Relaxed structures: Ga4PAs3

Biaxial strain was applied to Ga4PAs3 in the (010) plane. Positive strain is tensile. Indices refer to the conventional cell of the ordered crystal (Pc). On the cubic axes of the simpler crystal in which P and As aren't told apart, (010) is of the type {110}. The atoms and the rest of the lattice relaxed, so that the only stress is the imposed one.

Ga4PAs3 (Pc), relaxed in PW91 (GPAW):
{"group": "Pc", "cell": {"a": 6.984, "b": 8.067, "c": 6.983, "beta": 109.43}, "sites": [["As", "2a", 0.1252, 0.3729, 0.3752], ["As", "2a", 0.1253, 0.1232, 0.8749], ["As", "2a", 0.6248, 0.3734, 0.875], ["Ga", "2a", 0.0015, 0.3748, 0.9998], ["Ga", "2a", 0.5026, 0.3684, 0.4962], ["Ga", "2a", 0.5045, 0.1189, 0.0062], ["Ga", "2a", 0.9913, 0.1245, 0.4978], ["P", "2a", 0.6249, 0.1229, 0.3749]]}

Ga4PAs3 (Pc), +1% biaxial strain in the (010) plane, relaxed in PBEsol (VASP):
{"group": "Pc", "cell": {"a": 6.929, "b": 7.884, "c": 6.928, "beta": 109.42}, "sites": [["As", "2a", 0.1257, 0.3727, 0.3746], ["As", "2a", 0.1258, 0.123, 0.8743], ["As", "2a", 0.6254, 0.3733, 0.8745], ["Ga", "2a", 0.0012, 0.3747, 0.0003], ["Ga", "2a", 0.5023, 0.3679, 0.4965], ["Ga", "2a", 0.5044, 0.1185, 0.0072], ["Ga", "2a", 0.9899, 0.1245, 0.4981], ["P", "2a", 0.6253, 0.1227, 0.3746]]}

Ga4PAs3 (Pc), +1% biaxial strain in the (010) plane, relaxed in PW91 (GPAW):
{"group": "Pc", "cell": {"a": 7.054, "b": 8.026, "c": 7.053, "beta": 109.43}, "sites": [["As", "2a", 0.1256, 0.3729, 0.3746], ["As", "2a", 0.1257, 0.1231, 0.8744], ["As", "2a", 0.6254, 0.3733, 0.8745], ["Ga", "2a", 0.001, 0.3747, 0.0003], ["Ga", "2a", 0.5021, 0.3685, 0.4967], ["Ga", "2a", 0.5041, 0.119, 0.0067], ["Ga", "2a", 0.9908, 0.1244, 0.4982], ["P", "2a", 0.6253, 0.1228, 0.3746]]}

Ga4PAs3 (Pc), +2% biaxial strain in the (010) plane, relaxed in PBEsol (VASP):
{"group": "Pc", "cell": {"a": 6.998, "b": 7.847, "c": 6.997, "beta": 109.42}, "sites": [["As", "2a", 0.1261, 0.3727, 0.3741], ["As", "2a", 0.1261, 0.123, 0.8737], ["As", "2a", 0.626, 0.3732, 0.8741], ["Ga", "2a", 0.0008, 0.3747, 0.0007], ["Ga", "2a", 0.5018, 0.368, 0.4969], ["Ga", "2a", 0.504, 0.1186, 0.0077], ["Ga", "2a", 0.9895, 0.1244, 0.4984], ["P", "2a", 0.6257, 0.1227, 0.3744]]}

Ga4PAs3 (Pc), +2% biaxial strain in the (010) plane, relaxed in PW91 (GPAW):
{"group": "Pc", "cell": {"a": 7.124, "b": 7.989, "c": 7.122, "beta": 109.43}, "sites": [["As", "2a", 0.126, 0.3729, 0.3742], ["As", "2a", 0.126, 0.1231, 0.8739], ["As", "2a", 0.626, 0.3733, 0.8741], ["Ga", "2a", 0.0007, 0.3747, 0.0008], ["Ga", "2a", 0.5017, 0.3685, 0.497], ["Ga", "2a", 0.5038, 0.119, 0.0071], ["Ga", "2a", 0.9903, 0.1244, 0.4986], ["P", "2a", 0.6257, 0.1228, 0.3744]]}

Ga4PAs3 (Pc), +3% biaxial strain in the (010) plane, relaxed in PBEsol (VASP):
{"group": "Pc", "cell": {"a": 7.067, "b": 7.814, "c": 7.066, "beta": 109.42}, "sites": [["As", "2a", 0.1264, 0.3727, 0.3736], ["As", "2a", 0.1264, 0.1229, 0.8734], ["As", "2a", 0.6265, 0.3732, 0.8737], ["Ga", "2a", 0.0004, 0.3747, 0.0011], ["Ga", "2a", 0.5014, 0.3681, 0.4972], ["Ga", "2a", 0.5038, 0.1186, 0.008], ["Ga", "2a", 0.9891, 0.1244, 0.4988], ["P", "2a", 0.6261, 0.1227, 0.3742]]}

Ga4PAs3 (Pc), +3% biaxial strain in the (010) plane, relaxed in PW91 (GPAW):
{"group": "Pc", "cell": {"a": 7.193, "b": 7.956, "c": 7.192, "beta": 109.43}, "sites": [["As", "2a", 0.1263, 0.1231, 0.8735], ["As", "2a", 0.1263, 0.3729, 0.3737], ["As", "2a", 0.6265, 0.3733, 0.8737], ["Ga", "2a", 0.0002, 0.3747, 0.0013], ["Ga", "2a", 0.5013, 0.3686, 0.4973], ["Ga", "2a", 0.5035, 0.119, 0.0074], ["Ga", "2a", 0.9898, 0.1244, 0.499], ["P", "2a", 0.6261, 0.1228, 0.3742]]}

Ga4PAs3 (Pc), +3% biaxial strain in the (010) plane, other dimensions held, relaxed in PBEsol (VASP):
{"group": "Pc", "cell": {"a": 7.067, "b": 7.925, "c": 7.066, "beta": 109.42}, "sites": [["As", "2a", 0.1258, 0.123, 0.8739], ["As", "2a", 0.1259, 0.3728, 0.3741], ["As", "2a", 0.626, 0.3733, 0.8742], ["Ga", "2a", 0.0008, 0.3747, 0.0007], ["Ga", "2a", 0.5018, 0.368, 0.4968], ["Ga", "2a", 0.5041, 0.1186, 0.0074], ["Ga", "2a", 0.9897, 0.1244, 0.4984], ["P", "2a", 0.6257, 0.1227, 0.3746]]}

Ga4PAs3 (Pc), +3% biaxial strain in the (010) plane, other dimensions held, relaxed in PW91 (GPAW):
{"group": "Pc", "cell": {"a": 7.193, "b": 8.067, "c": 7.192, "beta": 109.43}, "sites": [["As", "2a", 0.1258, 0.1231, 0.874], ["As", "2a", 0.1259, 0.3729, 0.3741], ["As", "2a", 0.6261, 0.3733, 0.8741], ["Ga", "2a", 0.0006, 0.3747, 0.0008], ["Ga", "2a", 0.5017, 0.3685, 0.497], ["Ga", "2a", 0.5039, 0.119, 0.0069], ["Ga", "2a", 0.9903, 0.1244, 0.4986], ["P", "2a", 0.6257, 0.1229, 0.3745]]}
